Relaxed structures: Pd5S2

One point defect at a time was put into Pd5S2: S vacancy; Pd vacancy (4-fold site); Pd vacancy (3-fold site). The perfect cell has 28 atoms. Its lattice was held, and the atoms relaxed.

Pd5S2 (P-1), relaxed in r2SCAN:
{"group": "P-1", "cell": {"a": 5.488, "b": 5.828, "c": 7.352, "alpha": 113.35, "beta": 97.83, "gamma": 90.0}, "sites": [["Pd", "2i", 0.0707, 0.4585, 0.8014], ["Pd", "2i", 0.2351, 0.9128, 0.5607], ["Pd", "2i", 0.2501, 0.1368, 0.9999], ["Pd", "2i", 0.2648, 0.3524, 0.4393], ["Pd", "2i", 0.4293, 0.6571, 0.1988], ["S", "2i", 0.1164, 0.9344, 0.2368], ["S", "2i", 0.3836, 0.6976, 0.7633]]}

Pd5S2 (P-1), relaxed in PBEsol:
{"group": "P-1", "cell": {"a": 5.386, "b": 5.727, "c": 7.295, "alpha": 113.11, "beta": 96.42, "gamma": 90.0}, "sites": [["Pd", "2i", 0.0655, 0.3461, 0.8028], ["Pd", "2i", 0.2375, 0.6404, 0.5606], ["Pd", "2i", 0.2499, 0.8688, 0.9999], ["Pd", "2i", 0.2626, 0.0798, 0.4395], ["Pd", "2i", 0.4344, 0.5434, 0.1972], ["S", "2i", 0.1198, 0.2977, 0.236], ["S", "2i", 0.3802, 0.0618, 0.7641]]}

A neutral S vacancy in Pd5S2 (P-1), 28-atom cell, relaxed in r2SCAN:
27
Lattice="-6.7494 -2.9138 0.0638 0.7635 5.8275 -5.4345 0.7635 -5.8275 -5.4345" pbc="T T T"
S -3.659 -1.844 -10.218
Pd -1.63 -0.679 -9.603
Pd -5.315 -3.793 -9.435
S -0.44 1.189 -8.767
Pd -4.253 -0.373 -8.516
Pd -0.291 -2.464 -7.762
S -4.048 -4.024 -7.507
Pd -2.026 -5.087 -6.894
Pd 0.893 0.506 -6.893
Pd -1.985 0.78 -6.885
Pd -3.013 -2.176 -6.546
S -0.95 -1.089 -5.952
Pd -4.524 0.268 -5.784
Pd -4.661 -5.327 -5.731
Pd -0.664 -3.231 -5.064
Pd -0.403 2.441 -4.998
Pd -2.396 -0.781 -4.08
Pd 0.557 -0.634 -4.143
Pd -3.138 2.155 -4.02
Pd -3.307 -3.547 -3.926
S -1.076 1.105 -3.298
Pd -4.955 -0.443 -3.068
Pd -0.955 -2.618 -2.233
S -4.83 -4.007 -2.142
Pd -6.551 -2.019 -1.269
Pd -3.568 -2.191 -1.213
S -1.443 -1.043 -0.589

A neutral S vacancy in Pd5S2 (P-1), 28-atom cell, relaxed in PBEsol:
27
Lattice="-6.7094 -2.8636 -0.0338 0.6813 5.7272 -5.3425 0.6813 -5.7272 -5.3425" pbc="T T T"
S -3.793 -1.826 -10.132
Pd -1.752 -0.736 -9.475
Pd -5.464 -3.622 -9.358
S -0.525 1.085 -8.64
Pd -4.339 -0.377 -8.411
Pd -0.4 -2.48 -7.657
S -4.149 -3.916 -7.438
Pd -2.114 -4.964 -6.805
Pd -2.069 0.813 -6.773
Pd 0.824 0.551 -6.708
Pd -3.049 -2.117 -6.5
S -0.983 -1.048 -5.88
Pd -4.714 -5.283 -5.699
Pd -4.593 0.253 -5.744
Pd -0.715 -3.192 -5.004
Pd -0.51 2.47 -4.956
Pd -2.458 -0.79 -4.029
Pd 0.508 -0.63 -4.033
Pd -3.203 2.068 -4.03
Pd -3.326 -3.549 -3.936
S -1.123 1.063 -3.285
Pd -5.019 -0.355 -3.09
Pd -0.969 -2.57 -2.283
S -4.835 -3.926 -2.162
Pd -6.526 -2.061 -1.366
Pd -3.587 -2.084 -1.32
S -1.447 -1.035 -0.621

A neutral Pd vacancy (4-fold site) in Pd5S2 (P-1), 28-atom cell, relaxed in r2SCAN:
27
Lattice="-6.7494 -2.9138 0.0638 0.7635 5.8275 -5.4345 0.7635 -5.8275 -5.4345" pbc="T T T"
S -3.758 -1.854 -10.115
Pd -1.636 -0.797 -9.535
Pd 1.319 -0.795 -9.496
S -0.372 1.082 -8.757
Pd -4.17 -0.249 -8.494
Pd -0.18 -2.749 -7.685
S -4.101 -4.052 -7.438
Pd -2.004 -5.087 -6.853
Pd -5.761 -2.038 -6.77
Pd -1.997 0.776 -6.847
Pd -2.81 -2.164 -6.72
S -0.708 -1.106 -6.123
Pd -4.652 -5.677 -5.869
Pd -4.62 0.439 -5.765
Pd -0.637 2.542 -5.054
Pd -0.647 -3.152 -4.939
S -4.439 -1.843 -4.834
Pd -2.393 -0.758 -4.156
Pd -6.17 -3.576 -4.009
Pd -3.196 2.134 -3.968
Pd -3.231 -3.679 -3.946
S -1.136 1.051 -3.344
Pd -4.991 -0.382 -3.122
Pd -0.98 -2.463 -2.28
S -4.862 -3.941 -2.06
Pd -3.611 -2.166 -1.195
S -1.562 -1.054 -0.543

A neutral Pd vacancy (4-fold site) in Pd5S2 (P-1), 28-atom cell, relaxed in PBEsol:
27
Lattice="-6.7094 -2.8636 -0.0338 0.6813 5.7272 -5.3425 0.6813 -5.7272 -5.3425" pbc="T T T"
S -3.878 -1.852 -10.027
Pd -1.759 -0.83 -9.395
Pd 1.179 -0.745 -9.335
S -0.487 1.044 -8.641
Pd -4.288 -0.263 -8.399
Pd -0.277 -2.684 -7.607
S -4.184 -3.95 -7.377
Pd -2.102 0.797 -6.773
Pd -2.085 -4.948 -6.745
Pd -5.832 -2.053 -6.744
Pd -2.888 -2.079 -6.672
S -0.779 -1.048 -6.049
Pd -4.721 -5.547 -5.797
Pd -4.697 0.4 -5.731
Pd -0.717 2.525 -5.006
Pd -0.7 -3.114 -4.922
S -4.49 -1.825 -4.805
Pd -2.434 -0.784 -4.114
Pd -3.272 -3.673 -3.977
Pd -6.184 -3.531 -4.038
Pd -3.244 2.053 -3.947
S -1.154 1.005 -3.318
Pd -5.007 -0.353 -3.106
Pd -1.008 -2.459 -2.29
S -4.864 -3.845 -2.085
Pd -3.616 -2.074 -1.248
S -1.539 -1.01 -0.578

A neutral Pd vacancy (3-fold site) in Pd5S2 (P-1), 28-atom cell, relaxed in r2SCAN:
27
Lattice="-6.7494 -2.9138 0.0638 0.7635 5.8275 -5.4345 0.7635 -5.8275 -5.4345" pbc="T T T"
S -3.679 -1.863 -10.166
Pd -1.632 -0.725 -9.589
Pd -5.383 -3.674 -9.421
S -0.335 1.083 -8.773
Pd -4.233 -0.348 -8.511
Pd -0.273 -2.531 -7.755
S -4.035 -4.027 -7.471
Pd -2.022 0.717 -6.86
Pd -1.995 -5.082 -6.846
Pd -5.74 -2.185 -6.743
S -0.75 -1.063 -6.028
Pd -4.608 0.288 -5.8
Pd -4.636 -5.428 -5.737
Pd -0.746 -3.234 -5.084
Pd -0.638 2.596 -5.015
S -4.476 -1.846 -4.733
Pd -2.38 -0.798 -4.196
Pd -6.173 -3.711 -4.025
Pd -3.244 -3.681 -3.925
Pd -3.219 2.113 -3.944
S -1.122 1.065 -3.316
Pd -4.959 -0.3 -3.064
Pd -1.006 -2.614 -2.31
S -4.856 -3.998 -2.028
Pd -6.544 -2.058 -1.263
Pd -3.609 -2.137 -1.235
S -1.479 -1.082 -0.619

A neutral Pd vacancy (3-fold site) in Pd5S2 (P-1), 28-atom cell, relaxed in PBEsol:
27
Lattice="-6.7094 -2.8636 -0.0338 0.6813 5.7272 -5.3425 0.6813 -5.7272 -5.3425" pbc="T T T"
S -3.808 -1.845 -10.05
Pd -1.745 -0.758 -9.466
Pd -5.499 -3.581 -9.357
S -0.462 1.037 -8.651
Pd -4.32 -0.325 -8.398
Pd -0.394 -2.523 -7.668
S -4.134 -3.919 -7.395
Pd -2.09 -4.949 -6.772
Pd -2.097 0.764 -6.766
Pd -5.811 -2.159 -6.708
S -0.832 -1.024 -5.971
Pd -4.69 -5.371 -5.695
Pd -4.671 0.283 -5.741
Pd -0.768 -3.18 -5.031
Pd -0.689 2.561 -4.992
S -4.532 -1.835 -4.705
Pd -2.437 -0.819 -4.156
Pd 0.509 -0.753 -4.021
Pd -3.258 2.038 -3.962
Pd -3.274 -3.657 -3.925
S -1.163 1.032 -3.307
Pd -5.003 -0.283 -3.057
Pd -1.011 -2.561 -2.33
S -4.873 -3.901 -2.051
Pd -6.527 -2.072 -1.346
Pd -3.596 -2.063 -1.29
S -1.472 -1.029 -0.654
